Relaxed structures: CuNb13O33

Biaxial strain was applied to CuNb13O33 in the (100) plane. Positive strain is tensile. The atoms and the rest of the lattice relaxed, so that the only stress is the imposed one.

CuNb13O33 (C2/m), relaxed in HSE06:
{"group": "C2/m", "cell": {"a": 22.548, "b": 3.796, "c": 15.443, "beta": 91.43}, "sites": [["Cu", "2c", 0, 0, 0.5], ["Nb", "2a", 0, 0, 0], ["Nb", "4i", 0.0693, 0, 0.2281], ["Nb", "4i", 0.0882, 0, 0.6808], ["Nb", "4i", 0.1391, 0, 0.4668], ["Nb", "4i", 0.1559, 0, 0.908], ["Nb", "4i", 0.2076, 0.5, 0.6278], ["Nb", "4i", 0.2239, 0, 0.138], ["O", "2b", 0, 0.5, 0], ["O", "4i", 0.0129, 0, 0.7115], ["O", "4i", 0.0345, 0, 0.12], ["O", "4i", 0.0707, 0.5, 0.2457], ["O", "4i", 0.0739, 0, 0.5496], ["O", "4i", 0.0826, 0, 0.9533], ["O", "4i", 0.1021, 0, 0.3659], ["O", "4i", 0.1119, 0.5, 0.6675], ["O", "4i", 0.1285, 0, 0.7905], ["O", "4i", 0.1524, 0, 0.1928], ["O", "4i", 0.1547, 0.5, 0.4973], ["O", "4i", 0.1799, 0.5, 0.9014], ["O", "4i", 0.1825, 0, 0.6138], ["O", "4i", 0.1955, 0, 0.0273], ["O", "4i", 0.2234, 0, 0.4302], ["O", "4i", 0.2341, 0.5, 0.736], ["O", "4i", 0.2489, 0.5, 0.1372]]}

CuNb13O33 (C2/m), relaxed in PBEsol:
{"group": "C2/m", "cell": {"a": 22.532, "b": 3.81, "c": 15.464, "beta": 91.62}, "sites": [["Cu", "2c", 0, 0, 0.5], ["Nb", "2a", 0, 0, 0], ["Nb", "4i", 0.0693, 0, 0.2292], ["Nb", "4i", 0.0885, 0, 0.6808], ["Nb", "4i", 0.1389, 0, 0.4668], ["Nb", "4i", 0.1566, 0, 0.9091], ["Nb", "4i", 0.2067, 0.5, 0.6266], ["Nb", "4i", 0.2247, 0, 0.1394], ["O", "2b", 0, 0.5, 0], ["O", "4i", 0.0125, 0, 0.712], ["O", "4i", 0.0343, 0, 0.1199], ["O", "4i", 0.071, 0.5, 0.2466], ["O", "4i", 0.0729, 0, 0.5485], ["O", "4i", 0.0826, 0, 0.9531], ["O", "4i", 0.1019, 0, 0.3646], ["O", "4i", 0.1118, 0.5, 0.6658], ["O", "4i", 0.1294, 0, 0.7894], ["O", "4i", 0.1527, 0, 0.1931], ["O", "4i", 0.1545, 0.5, 0.4972], ["O", "4i", 0.1801, 0.5, 0.9007], ["O", "4i", 0.1818, 0, 0.6126], ["O", "4i", 0.1964, 0, 0.0266], ["O", "4i", 0.2236, 0, 0.4311], ["O", "4i", 0.2336, 0.5, 0.736], ["O", "4i", 0.2489, 0.5, 0.138]]}

CuNb13O33 (C2/m), relaxed in r2SCAN:
{"group": "C2/m", "cell": {"a": 22.62, "b": 3.811, "c": 15.499, "beta": 91.56}, "sites": [["Cu", "2c", 0, 0, 0.5], ["Nb", "2a", 0, 0, 0], ["Nb", "4i", 0.0693, 0, 0.2286], ["Nb", "4i", 0.0881, 0, 0.6807], ["Nb", "4i", 0.1389, 0, 0.4665], ["Nb", "4i", 0.1561, 0, 0.9084], ["Nb", "4i", 0.2073, 0.5, 0.6273], ["Nb", "4i", 0.2242, 0, 0.1386], ["O", "2b", 0, 0.5, 0], ["O", "4i", 0.0125, 0, 0.7116], ["O", "4i", 0.0343, 0, 0.1199], ["O", "4i", 0.0709, 0.5, 0.2462], ["O", "4i", 0.0731, 0, 0.5486], ["O", "4i", 0.0826, 0, 0.9532], ["O", "4i", 0.1019, 0, 0.365], ["O", "4i", 0.1116, 0.5, 0.6664], ["O", "4i", 0.1289, 0, 0.7897], ["O", "4i", 0.1526, 0, 0.193], ["O", "4i", 0.1545, 0.5, 0.4972], ["O", "4i", 0.1799, 0.5, 0.901], ["O", "4i", 0.1821, 0, 0.613], ["O", "4i", 0.196, 0, 0.0267], ["O", "4i", 0.2235, 0, 0.4306], ["O", "4i", 0.2336, 0.5, 0.7363], ["O", "4i", 0.2488, 0.5, 0.1377]]}

CuNb13O33 (C2/m), +1.5% biaxial strain in the (100) plane, relaxed in HSE06:
{"group": "C2/m", "cell": {"a": 22.274, "b": 3.853, "c": 15.674, "beta": 91.84}, "sites": [["Cu", "2c", 0, 0, 0.5], ["Nb", "2a", 0, 0, 0], ["Nb", "4i", 0.0693, 0, 0.227], ["Nb", "4i", 0.0887, 0, 0.6798], ["Nb", "4i", 0.1396, 0, 0.4672], ["Nb", "4i", 0.1563, 0, 0.9059], ["Nb", "4i", 0.2071, 0.5, 0.6293], ["Nb", "4i", 0.2244, 0, 0.1359], ["O", "2b", 0, 0.5, 0], ["O", "4i", 0.0131, 0, 0.7114], ["O", "4i", 0.0344, 0, 0.1198], ["O", "4i", 0.0705, 0.5, 0.2429], ["O", "4i", 0.0742, 0, 0.5515], ["O", "4i", 0.0828, 0, 0.9527], ["O", "4i", 0.1021, 0, 0.3674], ["O", "4i", 0.1118, 0.5, 0.6685], ["O", "4i", 0.1287, 0, 0.7907], ["O", "4i", 0.1527, 0, 0.1917], ["O", "4i", 0.1537, 0.5, 0.4978], ["O", "4i", 0.1796, 0.5, 0.9008], ["O", "4i", 0.1833, 0, 0.6157], ["O", "4i", 0.1954, 0, 0.0273], ["O", "4i", 0.2237, 0, 0.4301], ["O", "4i", 0.2346, 0.5, 0.7358], ["O", "4i", 0.2487, 0.5, 0.1357]]}

CuNb13O33 (C2/m), +1.5% biaxial strain in the (100) plane, relaxed in PBEsol:
{"group": "C2/m", "cell": {"a": 22.24, "b": 3.867, "c": 15.695, "beta": 92.18}, "sites": [["Cu", "2c", 0, 0, 0.5], ["Nb", "2a", 0, 0, 0], ["Nb", "4i", 0.0688, 0, 0.2287], ["Nb", "4i", 0.0897, 0, 0.681], ["Nb", "4i", 0.1388, 0, 0.4675], ["Nb", "4i", 0.1574, 0, 0.9085], ["Nb", "4i", 0.2066, 0.5, 0.6274], ["Nb", "4i", 0.225, 0, 0.1384], ["O", "2b", 0, 0.5, 0], ["O", "4i", 0.0129, 0, 0.7118], ["O", "4i", 0.034, 0, 0.1199], ["O", "4i", 0.0708, 0.5, 0.2438], ["O", "4i", 0.0733, 0, 0.5505], ["O", "4i", 0.083, 0, 0.9529], ["O", "4i", 0.1016, 0, 0.3658], ["O", "4i", 0.1119, 0.5, 0.6669], ["O", "4i", 0.1297, 0, 0.7902], ["O", "4i", 0.1527, 0, 0.1921], ["O", "4i", 0.1535, 0.5, 0.4978], ["O", "4i", 0.1797, 0.5, 0.9004], ["O", "4i", 0.1829, 0, 0.6142], ["O", "4i", 0.1966, 0, 0.0266], ["O", "4i", 0.2236, 0, 0.4314], ["O", "4i", 0.2342, 0.5, 0.7356], ["O", "4i", 0.2483, 0.5, 0.137]]}

CuNb13O33 (C2/m), +1.5% biaxial strain in the (100) plane, relaxed in r2SCAN:
{"group": "C2/m", "cell": {"a": 22.33, "b": 3.868, "c": 15.732, "beta": 92.07}, "sites": [["Cu", "2c", 0, 0, 0.5], ["Nb", "2a", 0, 0, 0], ["Nb", "4i", 0.0691, 0, 0.2279], ["Nb", "4i", 0.0889, 0, 0.6802], ["Nb", "4i", 0.139, 0, 0.4671], ["Nb", "4i", 0.1566, 0, 0.907], ["Nb", "4i", 0.2071, 0.5, 0.6284], ["Nb", "4i", 0.2245, 0, 0.1369], ["O", "2b", 0, 0.5, 0], ["O", "4i", 0.0128, 0, 0.7116], ["O", "4i", 0.0343, 0, 0.1197], ["O", "4i", 0.0706, 0.5, 0.2435], ["O", "4i", 0.0734, 0, 0.5506], ["O", "4i", 0.0828, 0, 0.9525], ["O", "4i", 0.1017, 0, 0.3662], ["O", "4i", 0.1117, 0.5, 0.6674], ["O", "4i", 0.1294, 0, 0.79], ["O", "4i", 0.1527, 0, 0.1919], ["O", "4i", 0.1534, 0.5, 0.4977], ["O", "4i", 0.1796, 0.5, 0.9007], ["O", "4i", 0.1831, 0, 0.6147], ["O", "4i", 0.196, 0, 0.0266], ["O", "4i", 0.2236, 0, 0.4308], ["O", "4i", 0.2343, 0.5, 0.7359], ["O", "4i", 0.2484, 0.5, 0.1364]]}

CuNb13O33 (C2/m), +3% biaxial strain in the (100) plane, relaxed in HSE06:
{"group": "C2/m", "cell": {"a": 22.025, "b": 3.91, "c": 15.906, "beta": 91.98}, "sites": [["Cu", "2c", 0, 0, 0.5], ["Nb", "2a", 0, 0, 0], ["Nb", "4i", 0.0693, 0, 0.225], ["Nb", "4i", 0.0887, 0, 0.6781], ["Nb", "4i", 0.1404, 0, 0.4679], ["Nb", "4i", 0.1563, 0, 0.9027], ["Nb", "4i", 0.2066, 0.5, 0.6311], ["Nb", "4i", 0.2248, 0, 0.133], ["O", "2b", 0, 0.5, 0], ["O", "4i", 0.0129, 0, 0.7113], ["O", "4i", 0.0342, 0, 0.1194], ["O", "4i", 0.0702, 0.5, 0.2399], ["O", "4i", 0.074, 0, 0.5538], ["O", "4i", 0.083, 0, 0.9524], ["O", "4i", 0.1022, 0, 0.3699], ["O", "4i", 0.1115, 0.5, 0.6697], ["O", "4i", 0.1286, 0, 0.7908], ["O", "4i", 0.1526, 0.5, 0.4987], ["O", "4i", 0.1529, 0, 0.1904], ["O", "4i", 0.1792, 0.5, 0.8999], ["O", "4i", 0.1838, 0, 0.6181], ["O", "4i", 0.1955, 0, 0.027], ["O", "4i", 0.2242, 0, 0.4303], ["O", "4i", 0.235, 0.5, 0.7356], ["O", "4i", 0.2487, 0.5, 0.1339]]}

CuNb13O33 (C2/m), +3% biaxial strain in the (100) plane, relaxed in PBEsol:
{"group": "C2/m", "cell": {"a": 21.973, "b": 3.924, "c": 15.928, "beta": 92.54}, "sites": [["Cu", "2c", 0, 0, 0.5], ["Nb", "2a", 0, 0, 0], ["Nb", "4i", 0.0687, 0, 0.2273], ["Nb", "4i", 0.0901, 0, 0.6801], ["Nb", "4i", 0.1391, 0, 0.4681], ["Nb", "4i", 0.1577, 0, 0.9061], ["Nb", "4i", 0.2063, 0.5, 0.629], ["Nb", "4i", 0.2253, 0, 0.136], ["O", "2b", 0, 0.5, 0], ["O", "4i", 0.013, 0, 0.7119], ["O", "4i", 0.0342, 0, 0.1195], ["O", "4i", 0.0704, 0.5, 0.241], ["O", "4i", 0.0734, 0, 0.5528], ["O", "4i", 0.083, 0, 0.9521], ["O", "4i", 0.1014, 0, 0.3677], ["O", "4i", 0.1116, 0.5, 0.6681], ["O", "4i", 0.13, 0, 0.7904], ["O", "4i", 0.1524, 0.5, 0.4985], ["O", "4i", 0.153, 0, 0.1915], ["O", "4i", 0.1792, 0.5, 0.9], ["O", "4i", 0.1839, 0, 0.6163], ["O", "4i", 0.1962, 0, 0.0266], ["O", "4i", 0.2237, 0, 0.431], ["O", "4i", 0.2344, 0.5, 0.7357], ["O", "4i", 0.2479, 0.5, 0.135]]}

CuNb13O33 (C2/m), +3% biaxial strain in the (100) plane, relaxed in r2SCAN:
{"group": "C2/m", "cell": {"a": 22.07, "b": 3.926, "c": 15.965, "beta": 92.31}, "sites": [["Cu", "2c", 0, 0, 0.5], ["Nb", "2a", 0, 0, 0], ["Nb", "4i", 0.0691, 0, 0.2263], ["Nb", "4i", 0.0891, 0, 0.6788], ["Nb", "4i", 0.1396, 0, 0.4675], ["Nb", "4i", 0.1567, 0, 0.904], ["Nb", "4i", 0.2066, 0.5, 0.6301], ["Nb", "4i", 0.2248, 0, 0.1342], ["O", "2b", 0, 0.5, 0], ["O", "4i", 0.0127, 0, 0.7112], ["O", "4i", 0.0341, 0, 0.1195], ["O", "4i", 0.0704, 0.5, 0.2406], ["O", "4i", 0.0734, 0, 0.5527], ["O", "4i", 0.083, 0, 0.9522], ["O", "4i", 0.1018, 0, 0.3681], ["O", "4i", 0.1114, 0.5, 0.6686], ["O", "4i", 0.1292, 0, 0.7902], ["O", "4i", 0.1523, 0.5, 0.4982], ["O", "4i", 0.1529, 0, 0.1908], ["O", "4i", 0.1791, 0.5, 0.8998], ["O", "4i", 0.1838, 0, 0.6169], ["O", "4i", 0.1959, 0, 0.0265], ["O", "4i", 0.224, 0, 0.431], ["O", "4i", 0.2347, 0.5, 0.7357], ["O", "4i", 0.2482, 0.5, 0.1346]]}

CuNb13O33 (C2/m), +4.5% biaxial strain in the (100) plane, relaxed in HSE06:
{"group": "C2/m", "cell": {"a": 21.815, "b": 3.967, "c": 16.138, "beta": 91.77}, "sites": [["Cu", "2c", 0, 0, 0.5], ["Nb", "2a", 0, 0, 0], ["Nb", "4i", 0.0687, 0, 0.2219], ["Nb", "4i", 0.0886, 0, 0.6771], ["Nb", "4i", 0.1413, 0, 0.47], ["Nb", "4i", 0.1564, 0, 0.8999], ["Nb", "4i", 0.2061, 0.5, 0.6332], ["Nb", "4i", 0.2252, 0, 0.1305], ["O", "2b", 0, 0.5, 0], ["O", "4i", 0.0125, 0, 0.7121], ["O", "4i", 0.0344, 0, 0.1182], ["O", "4i", 0.0696, 0.5, 0.2362], ["O", "4i", 0.0733, 0, 0.557], ["O", "4i", 0.0831, 0, 0.9522], ["O", "4i", 0.1021, 0, 0.3749], ["O", "4i", 0.1108, 0.5, 0.6712], ["O", "4i", 0.1283, 0, 0.7915], ["O", "4i", 0.152, 0.5, 0.5007], ["O", "4i", 0.1532, 0, 0.1898], ["O", "4i", 0.1788, 0.5, 0.899], ["O", "4i", 0.1841, 0, 0.6212], ["O", "4i", 0.1954, 0, 0.0273], ["O", "4i", 0.2247, 0, 0.43], ["O", "4i", 0.2351, 0.5, 0.7355], ["O", "4i", 0.2486, 0.5, 0.1321]]}

CuNb13O33 (C2/m), +4.5% biaxial strain in the (100) plane, relaxed in PBEsol:
{"group": "C2/m", "cell": {"a": 21.734, "b": 3.981, "c": 16.16, "beta": 92.54}, "sites": [["Cu", "2c", 0, 0, 0.5], ["Nb", "2a", 0, 0, 0], ["Nb", "4i", 0.0685, 0, 0.2248], ["Nb", "4i", 0.09, 0, 0.6784], ["Nb", "4i", 0.1399, 0, 0.4691], ["Nb", "4i", 0.1576, 0, 0.9025], ["Nb", "4i", 0.2058, 0.5, 0.631], ["Nb", "4i", 0.2255, 0, 0.1326], ["O", "2b", 0, 0.5, 0], ["O", "4i", 0.0126, 0, 0.7118], ["O", "4i", 0.034, 0, 0.1188], ["O", "4i", 0.07, 0.5, 0.2378], ["O", "4i", 0.073, 0, 0.5553], ["O", "4i", 0.0833, 0, 0.9521], ["O", "4i", 0.1015, 0, 0.3707], ["O", "4i", 0.1111, 0.5, 0.6694], ["O", "4i", 0.1295, 0, 0.7907], ["O", "4i", 0.1513, 0.5, 0.4995], ["O", "4i", 0.1533, 0, 0.1903], ["O", "4i", 0.1786, 0.5, 0.8989], ["O", "4i", 0.1844, 0, 0.6191], ["O", "4i", 0.1961, 0, 0.0264], ["O", "4i", 0.2243, 0, 0.4312], ["O", "4i", 0.2348, 0.5, 0.7355], ["O", "4i", 0.2477, 0.5, 0.1329]]}

CuNb13O33 (C2/m), +4.5% biaxial strain in the (100) plane, relaxed in r2SCAN:
{"group": "C2/m", "cell": {"a": 21.841, "b": 3.983, "c": 16.197, "beta": 92.24}, "sites": [["Cu", "2c", 0, 0, 0.5], ["Nb", "2a", 0, 0, 0], ["Nb", "4i", 0.0687, 0, 0.2237], ["Nb", "4i", 0.089, 0, 0.6774], ["Nb", "4i", 0.1404, 0, 0.4686], ["Nb", "4i", 0.1567, 0, 0.9009], ["Nb", "4i", 0.2061, 0.5, 0.632], ["Nb", "4i", 0.2252, 0, 0.1314], ["O", "2b", 0, 0.5, 0], ["O", "4i", 0.0123, 0, 0.7114], ["O", "4i", 0.0342, 0, 0.1186], ["O", "4i", 0.0699, 0.5, 0.2373], ["O", "4i", 0.0729, 0, 0.5553], ["O", "4i", 0.0831, 0, 0.952], ["O", "4i", 0.1019, 0, 0.3714], ["O", "4i", 0.1108, 0.5, 0.6697], ["O", "4i", 0.1288, 0, 0.7906], ["O", "4i", 0.1513, 0.5, 0.4993], ["O", "4i", 0.1533, 0, 0.1901], ["O", "4i", 0.1786, 0.5, 0.8988], ["O", "4i", 0.1841, 0, 0.6196], ["O", "4i", 0.1958, 0, 0.0265], ["O", "4i", 0.2245, 0, 0.431], ["O", "4i", 0.2348, 0.5, 0.7354], ["O", "4i", 0.2481, 0.5, 0.1327]]}

CuNb13O33 (C2/m), +4.5% biaxial strain in the (100) plane, other dimensions held, relaxed in HSE06:
{"group": "C2/m", "cell": {"a": 22.555, "b": 3.967, "c": 16.138, "beta": 91.49}, "sites": [["Cu", "2c", 0, 0, 0.5], ["Nb", "2a", 0, 0, 0], ["Nb", "4i", 0.0708, 0, 0.22], ["Nb", "4i", 0.0871, 0, 0.6758], ["Nb", "4i", 0.1438, 0, 0.471], ["Nb", "4i", 0.1548, 0, 0.8994], ["Nb", "4i", 0.206, 0.5, 0.6322], ["Nb", "4i", 0.226, 0, 0.1312], ["O", "2b", 0, 0.5, 0], ["O", "4i", 0.0139, 0, 0.7128], ["O", "4i", 0.0356, 0, 0.1176], ["O", "4i", 0.0703, 0.5, 0.2358], ["O", "4i", 0.0735, 0, 0.5554], ["O", "4i", 0.0824, 0, 0.9517], ["O", "4i", 0.1049, 0, 0.377], ["O", "4i", 0.1111, 0.5, 0.6711], ["O", "4i", 0.1278, 0, 0.7926], ["O", "4i", 0.1526, 0, 0.1883], ["O", "4i", 0.1541, 0.5, 0.5013], ["O", "4i", 0.1793, 0.5, 0.8996], ["O", "4i", 0.1831, 0, 0.6192], ["O", "4i", 0.1961, 0, 0.0295], ["O", "4i", 0.2252, 0, 0.4286], ["O", "4i", 0.2343, 0.5, 0.7343], ["O", "4i", 0.2496, 0, 0.8672]]}

CuNb13O33 (C2/m), +4.5% biaxial strain in the (100) plane, other dimensions held, relaxed in PBEsol:
{"group": "C2/m", "cell": {"a": 22.532, "b": 3.981, "c": 16.159, "beta": 91.69}, "sites": [["Cu", "2c", 0, 0, 0.5], ["Nb", "2a", 0, 0, 0], ["Nb", "4i", 0.0702, 0, 0.2223], ["Nb", "4i", 0.0878, 0, 0.6767], ["Nb", "4i", 0.1424, 0, 0.4699], ["Nb", "4i", 0.1558, 0, 0.9006], ["Nb", "4i", 0.2056, 0.5, 0.6307], ["Nb", "4i", 0.2259, 0, 0.132], ["O", "2b", 0, 0.5, 0], ["O", "4i", 0.0134, 0, 0.713], ["O", "4i", 0.0351, 0, 0.1181], ["O", "4i", 0.0705, 0.5, 0.2367], ["O", "4i", 0.0725, 0, 0.5537], ["O", "4i", 0.0828, 0, 0.9518], ["O", "4i", 0.1045, 0, 0.3732], ["O", "4i", 0.1109, 0.5, 0.6697], ["O", "4i", 0.1281, 0, 0.7913], ["O", "4i", 0.1529, 0, 0.1886], ["O", "4i", 0.1532, 0.5, 0.4999], ["O", "4i", 0.1793, 0.5, 0.8993], ["O", "4i", 0.1825, 0, 0.6178], ["O", "4i", 0.1961, 0, 0.0281], ["O", "4i", 0.2249, 0, 0.4295], ["O", "4i", 0.234, 0.5, 0.7343], ["O", "4i", 0.2499, 0.5, 0.1331]]}

CuNb13O33 (C2/m), +4.5% biaxial strain in the (100) plane, other dimensions held, relaxed in r2SCAN:
{"group": "C2/m", "cell": {"a": 22.623, "b": 3.983, "c": 16.197, "beta": 91.63}, "sites": [["Cu", "2c", 0, 0, 0.5], ["Nb", "2a", 0, 0, 0], ["Nb", "4i", 0.0706, 0, 0.2215], ["Nb", "4i", 0.0871, 0, 0.6757], ["Nb", "4i", 0.1427, 0, 0.4693], ["Nb", "4i", 0.1551, 0, 0.8996], ["Nb", "4i", 0.2059, 0.5, 0.6313], ["Nb", "4i", 0.2258, 0, 0.1314], ["O", "2b", 0, 0.5, 0], ["O", "4i", 0.0134, 0, 0.7124], ["O", "4i", 0.0353, 0, 0.118], ["O", "4i", 0.0705, 0.5, 0.2366], ["O", "4i", 0.0727, 0, 0.5537], ["O", "4i", 0.0826, 0, 0.9516], ["O", "4i", 0.1046, 0, 0.3735], ["O", "4i", 0.1107, 0.5, 0.6698], ["O", "4i", 0.1278, 0, 0.7914], ["O", "4i", 0.1529, 0, 0.1886], ["O", "4i", 0.1532, 0.5, 0.4995], ["O", "4i", 0.1791, 0.5, 0.8993], ["O", "4i", 0.1827, 0, 0.6178], ["O", "4i", 0.1961, 0, 0.0284], ["O", "4i", 0.225, 0, 0.4293], ["O", "4i", 0.2339, 0.5, 0.7342], ["O", "4i", 0.2499, 0, 0.8669]]}
